Relaxed structures: SiGe

The amount of Au in SiGe was varied, by putting it in place of one Si atom in cells of 32, 16 and 8 atoms. In each cell the atoms and the lattice relaxed.

Au substituting for Si in SiGe (F-43m), 6.25% Au, spin-polarized, relaxed in r2SCAN (VASP):
{"group": "I-43m", "cell": {"a": 11.118}, "sites": [["Au", "2a", 0, 0, 0], ["Ge", "8c", 0.129, 0.129, 0.129], ["Ge", "24g", 0.1241, 0.1241, 0.6255], ["Si", "6b", 0, 0, 0.5], ["Si", "24g", 0.0003, 0.2508, 0.2508]]}

Au substituting for Si in SiGe (F-43m), 6.25% Au, spin-polarized, relaxed in PBEsol (GPAW) (doubtful):
{"group": "I-43m", "cell": {"a": 11.142}, "sites": [["Au", "2a", 0, 0, 0], ["Ge", "8c", 0.1287, 0.1287, 0.1287], ["Ge", "24g", 0.1241, 0.1241, 0.6255], ["Si", "6b", 0, 0, 0.5], ["Si", "24g", 0.0004, 0.2508, 0.2508]]}

Au substituting for Si in SiGe (F-43m), 12.5% Au, spin-polarized, relaxed in r2SCAN (VASP):
{"group": "F-43m", "cell": {"a": 11.147}, "sites": [["Au", "4d", 0.25, 0.25, 0.75], ["Ge", "16e", 0.1218, 0.1218, 0.6218], ["Ge", "16e", 0.1252, 0.1252, 0.1252], ["Si", "4c", 0.25, 0.25, 0.25], ["Si", "24f", 0, 0, 0.2495]]}

Au substituting for Si in SiGe (F-43m), 12.5% Au, spin-polarized, relaxed in PBEsol (GPAW):
{"group": "F-43m", "cell": {"a": 11.168}, "sites": [["Au", "4d", 0.25, 0.25, 0.75], ["Ge", "16e", 0.1222, 0.1222, 0.6222], ["Ge", "16e", 0.1252, 0.1252, 0.1252], ["Si", "4c", 0.25, 0.25, 0.25], ["Si", "24f", 0, 0, 0.2494]]}

Au substituting for Si in SiGe (F-43m), 25% Au, relaxed in r2SCAN (VASP):
{"group": "P-43m", "cell": {"a": 5.605}, "sites": [["Au", "1a", 0, 0, 0], ["Ge", "4e", 0.2557, 0.2557, 0.7443], ["Si", "3c", 0, 0.5, 0.5]]}

Au substituting for Si in SiGe (F-43m), 25% Au, relaxed in PBEsol (GPAW):
{"group": "P-43m", "cell": {"a": 5.612}, "sites": [["Au", "1a", 0, 0, 0], ["Ge", "4e", 0.2549, 0.2549, 0.7451], ["Si", "3c", 0, 0.5, 0.5]]}

Au substituting for Si in SiGe (F-43m), 25% Au, relaxed in LDA (ABINIT):
{"group": "P-43m", "cell": {"a": 5.546}, "sites": [["Au", "1a", 0, 0, 0], ["Ge", "4e", 0.255, 0.255, 0.745], ["Si", "3c", 0, 0.5, 0.5]]}

Au substituting for Si in SiGe (F-43m), 25% Au, relaxed in rSCAN (GPAW):
{"group": "P-43m", "cell": {"a": 5.616}, "sites": [["Au", "1a", 0, 0, 0], ["Ge", "4e", 0.2557, 0.2557, 0.7443], ["Si", "3c", 0, 0.5, 0.5]]}
